Relaxed structures: In2AlAsSb2

Biaxial strain was applied to In2AlAsSb2 in the (0001) plane. Positive strain is tensile. Indices refer to the conventional cell of the ordered crystal (P3m1). The atoms and the rest of the lattice relaxed, so that the only stress is the imposed one.

In2AlAsSb2 (P3m1), relaxed in r2SCAN (VASP):
{"group": "P3m1", "cell": {"a": 4.443, "c": 10.894}, "sites": [["Al", "1a", 0, 0, 0.0009], ["As", "1c", "2/3", "1/3", 0.416], ["In", "1b", "1/3", "2/3", 0.3403], ["In", "1c", "2/3", "1/3", 0.6582], ["Sb", "1a", 0, 0, 0.756], ["Sb", "1b", "1/3", "2/3", 0.0787]]}

In2AlAsSb2 (P3m1), relaxed in r2SCAN+rVV10 (VASP):
{"group": "P3m1", "cell": {"a": 4.427, "c": 10.855}, "sites": [["Al", "1a", 0, 0, 0.0011], ["As", "1c", "2/3", "1/3", 0.4158], ["In", "1b", "1/3", "2/3", 0.3403], ["In", "1c", "2/3", "1/3", 0.6579], ["Sb", "1a", 0, 0, 0.756], ["Sb", "1b", "1/3", "2/3", 0.0789]]}

In2AlAsSb2 (P3m1), relaxed in LDA (CP2K):
{"group": "P3m1", "cell": {"a": 4.388, "c": 10.75}, "sites": [["Al", "1a", 0, 0, 0.0011], ["As", "1c", "2/3", "1/3", 0.4158], ["In", "1b", "1/3", "2/3", 0.3399], ["In", "1c", "2/3", "1/3", 0.6586], ["Sb", "1a", 0, 0, 0.7562], ["Sb", "1b", "1/3", "2/3", 0.0785]]}

In2AlAsSb2 (P3m1), +1% biaxial strain in the (0001) plane, relaxed in r2SCAN (VASP):
{"group": "P3m1", "cell": {"a": 4.488, "c": 10.832}, "sites": [["Al", "1a", 0, 0, 0.0014], ["As", "1c", "2/3", "1/3", 0.4154], ["In", "1b", "1/3", "2/3", 0.3411], ["In", "1c", "2/3", "1/3", 0.6592], ["Sb", "1a", 0, 0, 0.755], ["Sb", "1b", "1/3", "2/3", 0.0779]]}

In2AlAsSb2 (P3m1), +1% biaxial strain in the (0001) plane, relaxed in PBEsol (VASP):
{"group": "P3m1", "cell": {"a": 4.472, "c": 10.782}, "sites": [["Al", "1a", 0, 0, 0.0017], ["As", "1c", "2/3", "1/3", 0.4151], ["In", "1b", "1/3", "2/3", 0.3412], ["In", "1c", "2/3", "1/3", 0.6592], ["Sb", "1a", 0, 0, 0.7547], ["Sb", "1b", "1/3", "2/3", 0.0781]]}

In2AlAsSb2 (P3m1), +1% biaxial strain in the (0001) plane, relaxed in r2SCAN+rVV10 (VASP):
{"group": "P3m1", "cell": {"a": 4.471, "c": 10.789}, "sites": [["Al", "1a", 0, 0, 0.0016], ["As", "1c", "2/3", "1/3", 0.4151], ["In", "1b", "1/3", "2/3", 0.3412], ["In", "1c", "2/3", "1/3", 0.6591], ["Sb", "1a", 0, 0, 0.755], ["Sb", "1b", "1/3", "2/3", 0.078]]}

In2AlAsSb2 (P3m1), +1% biaxial strain in the (0001) plane, relaxed in LDA (CP2K):
{"group": "P3m1", "cell": {"a": 4.432, "c": 10.688}, "sites": [["Al", "1a", 0, 0, 0.0017], ["As", "1c", "2/3", "1/3", 0.4151], ["In", "1b", "1/3", "2/3", 0.3408], ["In", "1c", "2/3", "1/3", 0.6596], ["Sb", "1a", 0, 0, 0.7551], ["Sb", "1b", "1/3", "2/3", 0.0777]]}

In2AlAsSb2 (P3m1), +2% biaxial strain in the (0001) plane, relaxed in r2SCAN (VASP):
{"group": "P3m1", "cell": {"a": 4.532, "c": 10.767}, "sites": [["Al", "1a", 0, 0, 0.0019], ["As", "1c", "2/3", "1/3", 0.4147], ["In", "1b", "1/3", "2/3", 0.342], ["In", "1c", "2/3", "1/3", 0.6604], ["Sb", "1a", 0, 0, 0.7539], ["Sb", "1b", "1/3", "2/3", 0.0771]]}

In2AlAsSb2 (P3m1), +2% biaxial strain in the (0001) plane, relaxed in PBEsol (VASP):
{"group": "P3m1", "cell": {"a": 4.516, "c": 10.718}, "sites": [["Al", "1a", 0, 0, 0.0023], ["As", "1c", "2/3", "1/3", 0.4144], ["In", "1b", "1/3", "2/3", 0.3421], ["In", "1c", "2/3", "1/3", 0.6603], ["Sb", "1a", 0, 0, 0.7536], ["Sb", "1b", "1/3", "2/3", 0.0772]]}

In2AlAsSb2 (P3m1), +2% biaxial strain in the (0001) plane, relaxed in r2SCAN+rVV10 (VASP):
{"group": "P3m1", "cell": {"a": 4.515, "c": 10.721}, "sites": [["Al", "1a", 0, 0, 0.0023], ["As", "1c", "2/3", "1/3", 0.4143], ["In", "1b", "1/3", "2/3", 0.3421], ["In", "1c", "2/3", "1/3", 0.6602], ["Sb", "1a", 0, 0, 0.7539], ["Sb", "1b", "1/3", "2/3", 0.0771]]}

In2AlAsSb2 (P3m1), +2% biaxial strain in the (0001) plane, relaxed in LDA (CP2K):
{"group": "P3m1", "cell": {"a": 4.475, "c": 10.623}, "sites": [["Al", "1a", 0, 0, 0.0022], ["As", "1c", "2/3", "1/3", 0.4144], ["In", "1b", "1/3", "2/3", 0.3417], ["In", "1c", "2/3", "1/3", 0.6607], ["Sb", "1a", 0, 0, 0.7541], ["Sb", "1b", "1/3", "2/3", 0.0768]]}

In2AlAsSb2 (P3m1), +3% biaxial strain in the (0001) plane, relaxed in r2SCAN (VASP):
{"group": "P3m1", "cell": {"a": 4.577, "c": 10.711}, "sites": [["Al", "1a", 0, 0, 0.0024], ["As", "1c", "2/3", "1/3", 0.4142], ["In", "1b", "1/3", "2/3", 0.3428], ["In", "1c", "2/3", "1/3", 0.6613], ["Sb", "1a", 0, 0, 0.753], ["Sb", "1b", "1/3", "2/3", 0.0763]]}

In2AlAsSb2 (P3m1), +3% biaxial strain in the (0001) plane, relaxed in PBEsol (VASP):
{"group": "P3m1", "cell": {"a": 4.56, "c": 10.653}, "sites": [["Al", "1a", 0, 0, 0.0029], ["As", "1c", "2/3", "1/3", 0.4137], ["In", "1b", "1/3", "2/3", 0.3431], ["In", "1c", "2/3", "1/3", 0.6614], ["Sb", "1a", 0, 0, 0.7526], ["Sb", "1b", "1/3", "2/3", 0.0764]]}

In2AlAsSb2 (P3m1), +3% biaxial strain in the (0001) plane, relaxed in r2SCAN+rVV10 (VASP):
{"group": "P3m1", "cell": {"a": 4.56, "c": 10.662}, "sites": [["Al", "1a", 0, 0, 0.0028], ["As", "1c", "2/3", "1/3", 0.4137], ["In", "1b", "1/3", "2/3", 0.343], ["In", "1c", "2/3", "1/3", 0.6612], ["Sb", "1a", 0, 0, 0.7529], ["Sb", "1b", "1/3", "2/3", 0.0763]]}

In2AlAsSb2 (P3m1), +3% biaxial strain in the (0001) plane, relaxed in LDA (CP2K):
{"group": "P3m1", "cell": {"a": 4.519, "c": 10.56}, "sites": [["Al", "1a", 0, 0, 0.0028], ["As", "1c", "2/3", "1/3", 0.4137], ["In", "1b", "1/3", "2/3", 0.3427], ["In", "1c", "2/3", "1/3", 0.6617], ["Sb", "1a", 0, 0, 0.753], ["Sb", "1b", "1/3", "2/3", 0.0761]]}

In2AlAsSb2 (P3m1), +3% biaxial strain in the (0001) plane, other dimensions held, relaxed in r2SCAN (VASP):
{"group": "P3m1", "cell": {"a": 4.577, "c": 10.894}, "sites": [["Al", "1a", 0, 0, 0.0013], ["As", "1c", "2/3", "1/3", 0.4155], ["In", "1b", "1/3", "2/3", 0.3418], ["In", "1c", "2/3", "1/3", 0.6604], ["Sb", "1a", 0, 0, 0.7538], ["Sb", "1b", "1/3", "2/3", 0.0772]]}

In2AlAsSb2 (P3m1), +3% biaxial strain in the (0001) plane, other dimensions held, relaxed in PBEsol (VASP):
{"group": "P3m1", "cell": {"a": 4.56, "c": 10.849}, "sites": [["Al", "1a", 0, 0, 0.0016], ["As", "1c", "2/3", "1/3", 0.4152], ["In", "1b", "1/3", "2/3", 0.3418], ["In", "1c", "2/3", "1/3", 0.6603], ["Sb", "1a", 0, 0, 0.7536], ["Sb", "1b", "1/3", "2/3", 0.0774]]}

In2AlAsSb2 (P3m1), +3% biaxial strain in the (0001) plane, other dimensions held, relaxed in r2SCAN+rVV10 (VASP):
{"group": "P3m1", "cell": {"a": 4.56, "c": 10.855}, "sites": [["Al", "1a", 0, 0, 0.0015], ["As", "1c", "2/3", "1/3", 0.4152], ["In", "1b", "1/3", "2/3", 0.342], ["In", "1c", "2/3", "1/3", 0.6603], ["Sb", "1a", 0, 0, 0.7538], ["Sb", "1b", "1/3", "2/3", 0.0773]]}

In2AlAsSb2 (P3m1), +3% biaxial strain in the (0001) plane, other dimensions held, relaxed in LDA (CP2K):
{"group": "P3m1", "cell": {"a": 4.519, "c": 10.751}, "sites": [["Al", "1a", 0, 0, 0.0016], ["As", "1c", "2/3", "1/3", 0.4152], ["In", "1b", "1/3", "2/3", 0.3415], ["In", "1c", "2/3", "1/3", 0.6607], ["Sb", "1a", 0, 0, 0.7539], ["Sb", "1b", "1/3", "2/3", 0.077]]}
